Relaxed structures: Ni3Si

In Ni3Si, every Si atom was replaced by Zn or Ge. Each began in the structure of Ni3Si, and the atoms and the lattice relaxed within its symmetry.

Ni3Si (Pm-3m), relaxed in optB88-vdW (VASP):
{"group": "Pm-3m", "cell": {"a": 3.508}, "sites": [["Ni", "3c", 0, 0.5, 0.5], ["Si", "1a", 0, 0, 0]]}

Ni3Zn (Pm-3m), spin-polarized, relaxed in optB88-vdW (VASP):
{"group": "Pm-3m", "cell": {"a": 3.574}, "sites": [["Ni", "3c", 0, 0.5, 0.5], ["Zn", "1a", 0, 0, 0]]}

Ni3Zn (Pm-3m), spin-polarized, relaxed in r2SCAN+rVV10 (VASP):
{"group": "Pm-3m", "cell": {"a": 3.526}, "sites": [["Ni", "3c", 0, 0.5, 0.5], ["Zn", "1a", 0, 0, 0]]}

Ni3Zn (Pm-3m), spin-polarized, relaxed in LDA (CP2K):
{"group": "Pm-3m", "cell": {"a": 3.485}, "sites": [["Ni", "3c", 0, 0.5, 0.5], ["Zn", "1a", 0, 0, 0]]}

Ni3Ge (Pm-3m), relaxed in optB88-vdW (VASP):
{"group": "Pm-3m", "cell": {"a": 3.575}, "sites": [["Ge", "1a", 0, 0, 0], ["Ni", "3c", 0, 0.5, 0.5]]}

Ni3Zn (Pm-3m), held on the lattice of Ni3Si, spin-polarized, relaxed in PBEsol (Quantum ESPRESSO):
{"group": "Pm-3m", "cell": {"a": 3.461}, "sites": [["Ni", "3c", 0, 0.5, 0.5], ["Zn", "1a", 0, 0, 0]]}

Ni3Zn (Pm-3m), held on the lattice of Ni3Si, spin-polarized, relaxed in optB88-vdW (VASP):
{"group": "Pm-3m", "cell": {"a": 3.508}, "sites": [["Ni", "3c", 0, 0.5, 0.5], ["Zn", "1a", 0, 0, 0]]}

Ni3Zn (Pm-3m), held on the lattice of Ni3Si, spin-polarized, relaxed in r2SCAN+rVV10 (VASP):
{"group": "Pm-3m", "cell": {"a": 3.459}, "sites": [["Ni", "3c", 0, 0.5, 0.5], ["Zn", "1a", 0, 0, 0]]}

Ni3Zn (Pm-3m), held on the lattice of Ni3Si, spin-polarized, relaxed in LDA (CP2K):
{"group": "Pm-3m", "cell": {"a": 3.427}, "sites": [["Ni", "3c", 0, 0.5, 0.5], ["Zn", "1a", 0, 0, 0]]}
